Relaxed structures: BaCl2

The amount of Te in BaCl2 was varied, by putting it in place of one Cl atom (12-fold site) in cells of 24 and 12 atoms. In each cell the atoms and the lattice relaxed.

BaCl2 (Pnma), relaxed in MS2 (VASP):
{"group": "Pnma", "cell": {"a": 7.884, "b": 4.749, "c": 9.442}, "sites": [["Ba", "4c", 0.2485, 0.25, 0.8835], ["Cl", "4c", 0.0271, 0.25, 0.1687], ["Cl", "4c", 0.1426, 0.25, 0.5706]]}

Te substituting for Cl (12-fold site) in BaCl2 (Pnma), 6.25% Te, spin-polarized, relaxed in PBEsol (GPAW):
24
Lattice="-7.6931 4.7041 -0.0496 7.6931 4.7041 0.0496 -0.0541 -4.7041 -9.7356" pbc="T T T"
Cl -4.765 -1.176 -9.176
Ba -1.651 -1.176 -8.779
Te 1.947 -1.176 -8.632
Ba -2.26 3.528 -8.356
Cl -7.55 0.795 -8.348
Cl 0.143 1.557 -8.299
Cl 3.986 1.109 -6.361
Cl -3.707 1.243 -6.41
Ba 1.887 3.528 -6.25
Cl -1.096 -1.176 -5.686
Cl -1.186 3.528 -5.508
Ba 1.953 -1.176 -5.356
Cl 1.122 1.401 -4.17
Cl 1.122 5.655 -4.17
Ba -1.905 1.124 -3.713
Ba -1.905 5.933 -3.713
Cl 3.672 3.528 -3.197
Cl -3.968 3.528 -2.956
Cl -0.059 8.232 -2.106
Cl -0.325 3.528 -1.846
Ba 1.956 1.101 -1.259
Ba 1.956 5.956 -1.259
Cl -2.701 6.024 -0.688
Cl 4.992 5.736 -0.638

Te substituting for Cl (12-fold site) in BaCl2 (Pnma), 12.5% Te, spin-polarized, relaxed in PBEsol (GPAW):
12
Lattice="0 -4.7218 0 -7.9021 0 -0.3088 -0.3749 0 -9.892" pbc="T T T"
Te -5.598 -1.18 -9.243
Cl -8.213 -3.541 -8.913
Ba -2.187 -1.18 -8.865
Cl -3.868 -3.541 -6.487
Ba -5.92 -1.18 -5.96
Cl -1.201 -1.18 -5.737
Cl -6.969 -3.541 -4.484
Ba -2.095 -3.541 -3.867
Cl -4.279 -1.18 -3.335
Cl -0.326 -1.18 -1.828
Ba -6.068 -3.541 -1.616
Cl -2.94 -3.541 -0.869

Te substituting for Cl (12-fold site) in BaCl2 (Pnma), 12.5% Te, spin-polarized, relaxed in MS2 (VASP):
12
Lattice="0 -4.8004 0 -8.0235 0 -0.3288 -0.3998 0 -10.046" pbc="T T T"
Te -5.703 -1.2 -9.347
Ba -2.229 -1.2 -9.084
Cl -0.397 -3.6 -8.798
Cl -3.982 -3.6 -6.532
Ba -6.024 -1.2 -6.01
Cl -1.22 -1.2 -5.835
Cl -7.087 -3.6 -4.534
Ba -2.136 -3.6 -3.971
Cl -4.337 -1.2 -3.396
Cl -0.272 -1.2 -1.836
Ba -6.15 -3.6 -1.634
Cl -2.98 -3.6 -0.943
